Hexagonal LaCo2Zn from first principles

The starting structure is Materials Project mp-1211881.

Method
VASP relaxed the atoms and the lattice in PBE, with PBE PAW potentials (Co, Zn, La), a 520 eV cutoff, Gaussian smearing of 0.1 eV and 6×6×2 k-points along the computed cell's own vectors. The spins are collinear and spin–orbit coupling is left out, so no moment has an orbital part. An atom's moment is the part within a sphere round it, so the atoms' moments needn't add up to the cell's. In a test, such moments on V to Ni lay typically 0.2 to 0.4 μB from measured ordered moments. In a test, a search of spin orders like the one below ended with antiparallel spins for three in four known antiferromagnets, and with parallel ones for seven in eight ferromagnets.

Computing times, on virtual CPUs of a shared Intel Xeon server
Method | k-points | Work | Runs | Total CPU time
PBE (VASP) | 6×6×2 | 1 cell of 24 atoms, relaxed | 5 | 25 h
A total includes any relaxation, mostly from another method's geometry, and further runs for band edges, spin states, other properties or references, whose cells and meshes can differ.

The PBE formation energy is against the pure elements, each relaxed by the same method, and has no fitted corrections. In a test on known compounds, such values lay typically 0.05 eV per atom from measured enthalpies, and over 0.18 in one case of ten. It doesn't show whether the crystal is stable against other compounds.

Structure
The crystal is hexagonal, P63/mmc (No. 194), with a = 5.198 Å, c = 16.948 Å. These and the sites are of the conventional cell, and the computed one has 24 atoms.

Element | Site | Position | Spin moment in PBE (μB)
Co | 12k | 0.1673, 0.3347, 0.1286 | 1.02
Zn | 2b | 0, 0, 1/4 | −0.02
Zn | 2c | 1/3, 2/3, 1/4 | −0.02
Zn | 2a | 0, 0, 0 | −0.02
La | 4f | 2/3, 1/3, 0.0490 | −0.15
La | 2d | 2/3, 1/3, 1/4 | −0.12

Results
Property | Method and value
Net spin moment of the 24-atom cell | PBE gives 10.34 μB
Formation energy | PBE gives −0.117 eV/atom
Volume | PBE gives 16.52 Å³ per atom

In PBE the state given has parallel spins, and no gap or one of under 0.1 eV. Its spins started with sizes of 2.5 μB on Co. The crystal was first relaxed from a start with parallel spins, and two other patterns of signs were then tried at that geometry. The first state is the one given. The nearest other had antiparallel spins that cancel, and lay within 1 meV per atom of Co of it, above or below. So small a difference leaves the true order open. The relaxation kept the symmetry of the atoms and their starting spins. Any distortions of under 0.02 Å were then averaged out.